Relaxed structures: BiSb2GaSe6

In a sheet of BiSb2GaSe6, one Ga atom in 4 was replaced by Zn or Cd. All runs used one cell of 40 atoms, in which the atoms and the in-plane lattice relaxed.

A sheet of BiSb2GaSe6, relaxed in PBEsol:
40
Lattice="-6.7971 8.0096 0 -6.7971 -8.0096 0 0 0 20.2361" pbc="T T F"
Se -9.238 -4.005 6.55
Se -9.238 0 6.55
Se -2.441 0 6.55
Se -9.238 4.005 6.55
Se -5.881 -6.007 6.674
Se -5.881 -2.002 6.674
Se -5.881 2.002 6.674
Se -5.881 6.007 6.674
Sb -4.639 -4.005 8.143
Sb -11.436 0 8.143
Sb -4.639 0 8.143
Sb -4.639 4.005 8.143
Sb -8.09 -6.007 8.239
Sb -8.09 -2.002 8.239
Sb -8.09 2.002 8.239
Sb -8.09 6.007 8.239
Se -6.901 -4.005 9.876
Se -6.901 0 9.876
Se -0.104 0 9.876
Se -6.901 4.005 9.876
Se -10.637 -2.002 10.38
Se -3.84 -2.002 10.38
Se -10.637 2.002 10.38
Se -3.84 2.002 10.38
Bi -8.89 -4.005 11.878
Bi -8.89 0 11.878
Bi -2.093 0 11.878
Bi -8.89 4.005 11.878
Ga -5.22 -6.007 12.48
Ga -5.22 -2.002 12.48
Ga -5.22 2.002 12.48
Ga -5.22 6.007 12.48
Se -7.495 -6.007 13.325
Se -7.495 -2.002 13.325
Se -7.495 2.002 13.325
Se -7.495 6.007 13.325
Se -4.38 -4.005 13.686
Se -11.177 0 13.686
Se -4.38 0 13.686
Se -4.38 4.005 13.686

Zn substituting for Ga in a sheet of BiSb2GaSe6, 1 in 4, relaxed in PBEsol:
40
Lattice="-6.8111 7.9613 0 -6.8111 -7.9613 0 0 0 20.2361" pbc="T T F"
Se -9.212 -3.923 6.523
Se -2.401 -0.058 6.523
Se -9.253 0.051 6.617
Se -9.253 3.93 6.617
Se -5.919 -5.971 6.694
Se -5.912 -1.974 6.68
Se -5.884 1.99 6.669
Se -5.912 5.955 6.68
Sb -4.646 -0.009 8.122
Sb -4.646 3.989 8.122
Sb -8.129 -5.971 8.211
Sb -4.657 -4.005 8.218
Sb -8.096 -1.984 8.244
Sb -11.469 0.025 8.218
Sb -8.096 5.964 8.244
Sb -8.079 1.99 8.297
Se -6.927 -4 9.879
Se -6.855 0.003 9.896
Se -0.116 0.019 9.879
Se -6.855 3.977 9.896
Se -10.59 1.99 10.246
Se -10.671 -1.995 10.348
Se -3.86 -1.985 10.348
Se -3.863 1.99 10.4
Bi -8.914 -4.017 11.925
Bi -8.934 -0.01 11.871
Bi -2.102 0.036 11.925
Bi -8.934 3.99 11.871
Zn -5.272 -5.971 12.447
Ga -5.228 -1.995 12.469
Ga -5.26 1.99 12.469
Ga -5.228 5.976 12.469
Se -7.51 -1.973 13.317
Se -7.539 1.99 13.325
Se -7.51 5.954 13.317
Se -7.55 -5.971 13.358
Se -4.366 -3.961 13.617
Se -11.178 -0.02 13.617
Se -4.405 0.004 13.675
Se -4.405 3.976 13.675

Cd substituting for Ga in a sheet of BiSb2GaSe6, 1 in 4, spin-polarized, relaxed in PBEsol:
40
Lattice="-6.8673 7.9963 0 -6.8673 -7.9963 0 0 0 20.2361" pbc="T T F"
Se -9.317 -0.122 6.65
Se -5.791 1.999 6.631
Se -9.317 4.12 6.65
Se -5.94 -5.997 6.748
Se -9.195 -4.032 6.662
Se -5.965 -1.972 6.708
Se -2.328 0.034 6.662
Se -5.965 5.97 6.708
Sb -4.662 -3.998 8.232
Sb -11.529 0 8.232
Sb -4.69 0.014 8.164
Sb -4.69 3.984 8.164
Sb -8.139 -2.007 8.264
Sb -8.07 1.999 8.256
Sb -8.139 6.005 8.264
Sb -8.081 -5.997 8.361
Se -6.903 0.048 9.892
Se -6.903 3.95 9.892
Se -6.877 -7.926 10.05
Se -6.877 -4.069 10.05
Se -10.437 1.999 10.067
Se -10.749 -2.014 10.324
Se -3.882 -1.985 10.324
Se -3.848 1.999 10.328
Bi -9.033 -0.028 11.878
Bi -9.033 4.026 11.878
Bi -9.035 -4.04 11.95
Bi -2.168 0.042 11.95
Cd -5.578 -5.997 12.103
Ga -5.391 1.999 12.347
Ga -5.314 -2.004 12.417
Ga -5.314 6.003 12.417
Se -7.597 -2.004 13.306
Se -7.645 1.999 13.297
Se -7.597 6.002 13.306
Se -7.86 -5.997 13.512
Se -4.435 -3.947 13.55
Se -11.302 -0.051 13.55
Se -4.546 0.03 13.585
Se -4.546 3.968 13.585
